Relaxed structures: KBiHf2O6

In KBiHf2O6 at 7.5 GPa, every Hf atom was replaced by Ti or Zr. Each began in the structure of KBiHf2O6, and the atoms and the lattice relaxed at 7.5 GPa within its symmetry.

KBiHf2O6 (Pmm2), at 7.5 GPa, relaxed in PBEsol (VASP):
{"group": "Pmm2", "cell": {"a": 4.002, "b": 8.134, "c": 4.078}, "sites": [["Bi", "1c", 0.5, 0, 0.3116], ["Hf", "2g", 0, 0.2561, 0.9152], ["K", "1d", 0.5, 0.5, 0.4169], ["O", "1a", 0, 0, 0.0019], ["O", "1b", 0, 0.5, 0.9366], ["O", "2g", 0, 0.2391, 0.4329], ["O", "2h", 0.5, 0.215, 0.9584]]}

KBiTi2O6 (Pmm2), at 7.5 GPa, relaxed in PBEsol (VASP):
{"group": "Pmm2", "cell": {"a": 3.821, "b": 7.704, "c": 3.938}, "sites": [["Bi", "1c", 0.5, 0, 0.3307], ["K", "1d", 0.5, 0.5, 0.4173], ["O", "1a", 0, 0, 0.989], ["O", "1b", 0, 0.5, 0.9338], ["O", "2g", 0, 0.2384, 0.4453], ["O", "2h", 0.5, 0.2292, 0.9597], ["Ti", "2g", 0, 0.2583, 0.8997]]}

KBiZr2O6 (Pmm2), at 7.5 GPa, relaxed in PBEsol (VASP):
{"group": "Pmm2", "cell": {"a": 4.021, "b": 8.201, "c": 4.127}, "sites": [["Bi", "1c", 0.5, 0, 0.3073], ["K", "1d", 0.5, 0.5, 0.4115], ["O", "1a", 0, 0, 0.0139], ["O", "1b", 0, 0.5, 0.9402], ["O", "2g", 0, 0.242, 0.4331], ["O", "2h", 0.5, 0.2106, 0.9605], ["Zr", "2g", 0, 0.2561, 0.9099]]}
